Relaxed structures: Pb2PF

The amount of S in Pb2PF was varied, by putting it in place of one P atom in cells of 32 and 16 atoms. In each cell the atoms and the lattice relaxed.

S substituting for P in Pb2PF (R-3m), 12.5% S, relaxed in r2SCAN (VASP):
{"group": "R-3m", "cell": {"a": 8.308, "c": 36.73}, "sites": [["F", "6c", 0, 0, 0.2577], ["F", "18h", 0.0019, 0.501, 0.2496], ["P", "3b", 0, 0, 0.5], ["P", "9d", 0, 0.5, 0.5], ["P", "9e", 0, 0.5, 0], ["Pb", "6c", 0, 0, 0.123], ["Pb", "6c", 0, 0, 0.3771], ["Pb", "18h", 0.0015, 0.5007, 0.1238], ["Pb", "18h", 0.0086, 0.5043, 0.3775], ["S", "3a", 0, 0, 0]]}

S substituting for P in Pb2PF (R-3m), 12.5% S, relaxed in PBE (Quantum ESPRESSO):
{"group": "R-3m", "cell": {"a": 8.347, "c": 37.528}, "sites": [["F", "6c", 0, 0, 0.2571], ["F", "18h", 0.0008, 0.5004, 0.2498], ["P", "3b", 0, 0, 0.5], ["P", "9d", 0, 0.5, 0.5], ["P", "9e", 0, 0.5, 0], ["Pb", "6c", 0, 0, 0.1238], ["Pb", "6c", 0, 0, 0.3764], ["Pb", "18h", 0.0013, 0.5007, 0.1245], ["Pb", "18h", 0.0085, 0.5043, 0.3767], ["S", "3a", 0, 0, 0]]}

S substituting for P in Pb2PF (R-3m), 25% S, relaxed in r2SCAN (VASP):
{"group": "R-3m", "cell": {"a": 8.333, "c": 18.259}, "sites": [["F", "3a", 0, 0, 0], ["F", "9e", 0, 0.5, 0], ["P", "9d", 0, 0.5, 0.5], ["Pb", "6c", 0, 0, 0.2551], ["Pb", "18h", 0.0074, 0.5037, 0.7459], ["S", "3b", 0, 0, 0.5]]}

S substituting for P in Pb2PF (R-3m), 25% S, relaxed in PBE (Quantum ESPRESSO):
{"group": "R-3m", "cell": {"a": 8.369, "c": 18.671}, "sites": [["F", "3a", 0, 0, 0], ["F", "9e", 0, 0.5, 0], ["P", "9d", 0, 0.5, 0.5], ["Pb", "6c", 0, 0, 0.2534], ["Pb", "18h", 0.0077, 0.5038, 0.7472], ["S", "3b", 0, 0, 0.5]]}
